IrRh5Al8 (P2/m)

IrRh5Al8 was modelled from Ir3Al4 (R-3m) by replacing 83.3% of the Ir by Rh in an ordered pattern.

Method
r2SCAN: meta-GGA DFT (VASP), gave the structure
PBEsol: plane-wave DFT (GPAW), relaxed for itself
PET-MAD-S 1.6: machine-learned potential, relaxed for itself

Computing times, on virtual CPUs of a shared Intel Xeon server
Method | k-points | One run
r2SCAN (VASP) | 8×5×5 | not given
PBEsol (GPAW) | 8×5×5 | 2.9 min on 8 CPUs
PET-MAD-S 1.6 | n/a | under 1 s on 1 CPU
PBEsol+DMFT (w2dynamics) | 8×6×6 | not given
One run is the wall time to compute the 14-atom cell from scratch, at fixed geometry with those k-points, plus any analysis of its bands, orbitals and charges, which differs between methods. DMFT's k-points and times are for primitive cells, which can have fewer atoms, and one run covers its bands and all the iterations of its loop.

The density of states is a broadened average over interpolated bands, and can be 20% or more from the value at the Fermi level itself.

Structure
The crystal is monoclinic (P2/m). Its primitive cell in fractional coordinates:
a, b, c = 4.192, 7.149, 7.265 Å; α, β, γ = 109.81°, 90°, 90°
Al 0 0.3866 0.1279
Al 0.5 0.3872 0.6299
Al 0 0.6134 0.8721
Al 0.5 0.6128 0.3701
Al 0.5 0.1454 0.8821
Al 0 0.1442 0.3811
Al 0.5 0.8546 0.1179
Al 0 0.8558 0.6189
Rh 0 0 0
Rh 0 0.7573 0.2521
Rh 0.5 0.7574 0.7527
Rh 0 0.2427 0.7479
Rh 0.5 0.2426 0.2473
Ir 0.5 0 0.5

Properties
Property | Method and value
Formation energy (eV/atom) | r2SCAN gives −0.971, PBEsol gives −0.869, PET-MAD-S 1.6 gives −0.962
Volume per atom (Å³) | r2SCAN gives 14.63, PBEsol gives 14.66, PET-MAD-S 1.6 gives 14.67
Bulk modulus (GPa) | PET-MAD-S 1.6 gives 159
Density of states within 0.4 eV of E_F (states/eV per atom) | r2SCAN gives 0.40, PBEsol gives 0.43

It has no band gap in r2SCAN. Dynamical mean-field theory (PBEsol+DMFT in w2dynamics; U = 4.5 eV and J = 0.67 eV on Rh d) describes the paramagnet at 600 K. Such results depend on U and J. The paramagnet is a Fermi liquid. It has a mass enhancement of 1.0 and no large unscreened d moment.

Stability
At 0 K, PET-MAD-S 1.6 finds no imaginary vibration in a supercell of 28 atoms. Its r2SCAN energy of mixing from Ir3Al4 and Rh3Al4 in the R-3m structure is +10 meV/atom.